Relaxed structures: BaCu3O4

In BaCu3O4, one Ba atom in 4 was replaced by Na or Gd. All runs used one cell of 32 atoms, in which the atoms and the lattice relaxed.

Na substituting for Ba in BaCu3O4 (Cmmm), 1 in 4, spin-polarized, relaxed in PBEsol:
{"group": "Fmmm", "cell": {"a": 7.706, "b": 10.901, "c": 21.791}, "sites": [["Ba", "4b", 0, 0, 0.5], ["Ba", "8c", 0, 0.25, 0.25], ["Cu", "8d", 0.25, 0, 0.25], ["Cu", "8e", 0.25, 0.25, 0], ["Cu", "16j", 0.25, 0.25, 0.1263], ["Cu", "16n", 0.2393, 0, 0.1215], ["Na", "4a", 0, 0, 0], ["O", "32p", 0.2459, 0.1209, 0.1847], ["O", "32p", 0.2476, 0.1297, 0.0644]]}

Na substituting for Ba in BaCu3O4 (Cmmm), 1 in 4, spin-polarized, relaxed in r2SCAN (doubtful):
{"group": "Fmmm", "cell": {"a": 7.738, "b": 10.95, "c": 21.88}, "sites": [["Ba", "4b", 0, 0, 0.5], ["Ba", "8c", 0, 0.25, 0.25], ["Cu", "8d", 0.25, 0, 0.25], ["Cu", "8e", 0.25, 0.25, 0], ["Cu", "16j", 0.25, 0.25, 0.1259], ["Cu", "16n", 0.2389, 0, 0.1218], ["Na", "4a", 0, 0, 0], ["O", "32p", 0.2458, 0.1208, 0.185], ["O", "32p", 0.247, 0.1297, 0.0643]]}

Gd substituting for Ba in BaCu3O4 (Cmmm), 1 in 4, spin-polarized, relaxed in PBEsol:
{"group": "Fmmm", "cell": {"a": 7.454, "b": 10.909, "c": 21.818}, "sites": [["Ba", "4b", 0, 0, 0.5], ["Ba", "8c", 0, 0.25, 0.25], ["Cu", "8d", 0.25, 0, 0.25], ["Cu", "8e", 0.25, 0.25, 0], ["Cu", "16j", 0.25, 0.25, 0.1236], ["Cu", "16n", 0.2258, 0, 0.1234], ["Gd", "4a", 0, 0, 0], ["O", "32p", 0.2167, 0.1219, 0.061], ["O", "32p", 0.2445, 0.1217, 0.1846]]}

Gd substituting for Ba in BaCu3O4 (Cmmm), 1 in 4, spin-polarized, relaxed in r2SCAN (doubtful):
{"group": "Fmmm", "cell": {"a": 7.498, "b": 10.96, "c": 21.954}, "sites": [["Ba", "4b", 0, 0, 0.5], ["Ba", "8c", 0, 0.25, 0.25], ["Cu", "8d", 0.25, 0, 0.25], ["Cu", "8e", 0.25, 0.25, 0], ["Cu", "16j", 0.25, 0.25, 0.124], ["Cu", "16n", 0.227, 0, 0.1236], ["Gd", "4a", 0, 0, 0], ["O", "32p", 0.2155, 0.1236, 0.061], ["O", "32p", 0.2455, 0.1216, 0.1847]]}
